Crystal record: InAlCTe (R3m)

The starting structure is that of InAs (F-43m), with As replaced by equal parts of C and Te and half of the In replaced by Al in one ordered arrangement.

The geometry is from PBEsol (GPAW, 550 eV cutoff) under symmetry constraints. Values from the machine-learned potential MACE-MPA-0 follow a separate relaxation.

Computing times, on virtual CPUs of a shared server
Method | k-points | One run
PBEsol (GPAW) | 12×12×12 | 6.8 min on 2 CPUs
MACE-MPA-0 | n/a | under 1 s on 1 CPU
One run is the wall time to compute the 4-atom cell from scratch, at fixed geometry with those k-points, plus any analysis of its bands, orbitals and charges, which differs between methods.

The density of states is a broadened average over interpolated bands, and can be 20% or more from the value at the Fermi level itself. The formation energy's elemental references include diamond-cubic C. The Fermi velocity is from interpolated bands, which at times puts it 10 to 20% too low.

data_InAlCTe
_symmetry_space_group_name_H-M 'R3m'
_symmetry_Int_Tables_number 160
_cell_length_a 3.58
_cell_length_b 3.58
_cell_length_c 21.801
_cell_angle_alpha 90
_cell_angle_beta 90
_cell_angle_gamma 120
loop_
_atom_site_label
_atom_site_fract_x
_atom_site_fract_y
_atom_site_fract_z
C1 0 0 0.5074
Al1 0 0 0.851
In1 0 0 0.4073
Te1 0 0 0.9842

Formation energy (eV/atom): PBEsol gives 0.344, MACE-MPA-0 gives 0.217
Volume per atom (Å³): PBEsol gives 20.16, MACE-MPA-0 gives 20.26
Bulk modulus (GPa): MACE-MPA-0 gives 63
Density of states at E_F (states/eV per atom): PBEsol gives 0.27
Mean Fermi velocity (10⁵ m/s): PBEsol gives 7.4

It has no band gap in PBEsol.

At 0 K, MACE-MPA-0 finds no imaginary vibration in a supercell of 64 atoms. In PBEsol it is unstable against its elements.